Relaxed structures: SrAl2PbO6

In SrAl2PbO6, every Pb atom was replaced by Ti or Hf. Each began in the structure of SrAl2PbO6, and the atoms and the lattice relaxed within its symmetry.

SrAl2PbO6 (P4/mmm), unstable to distortion according to a learned potential, relaxed in PBE (CP2K):
{"group": "P4/mmm", "cell": {"a": 3.838, "c": 7.638}, "sites": [["Al", "2g", 0, 0, 0.2494], ["O", "1a", 0, 0, 0], ["O", "1b", 0, 0, 0.5], ["O", "4i", 0, 0.5, 0.2559], ["Pb", "1d", 0.5, 0.5, 0.5], ["Sr", "1c", 0.5, 0.5, 0]]}

SrAl2TiO6 (P4/mmm), held on the lattice of SrAl2PbO6, relaxed in r2SCAN (VASP):
{"group": "P4/mmm", "cell": {"a": 3.788, "c": 7.479}, "sites": [["Al", "2g", 0, 0, 0.2589], ["O", "1a", 0, 0, 0], ["O", "1b", 0, 0, 0.5], ["O", "4i", 0, 0.5, 0.2859], ["Sr", "1c", 0.5, 0.5, 0], ["Ti", "1d", 0.5, 0.5, 0.5]]}

SrAl2TiO6 (P4/mmm), held on the lattice of SrAl2PbO6, relaxed in PBEsol (VASP):
{"group": "P4/mmm", "cell": {"a": 3.781, "c": 7.505}, "sites": [["Al", "2g", 0, 0, 0.2587], ["O", "1a", 0, 0, 0], ["O", "1b", 0, 0, 0.5], ["O", "4i", 0, 0.5, 0.2866], ["Sr", "1c", 0.5, 0.5, 0], ["Ti", "1d", 0.5, 0.5, 0.5]]}

SrAl2TiO6 (P4/mmm), held on the lattice of SrAl2PbO6, relaxed in PBE (CP2K):
{"group": "P4/mmm", "cell": {"a": 3.837, "c": 7.64}, "sites": [["Al", "2g", 0, 0, 0.2608], ["O", "1a", 0, 0, 0], ["O", "1b", 0, 0, 0.5], ["O", "4i", 0, 0.5, 0.2865], ["Sr", "1c", 0.5, 0.5, 0], ["Ti", "1d", 0.5, 0.5, 0.5]]}
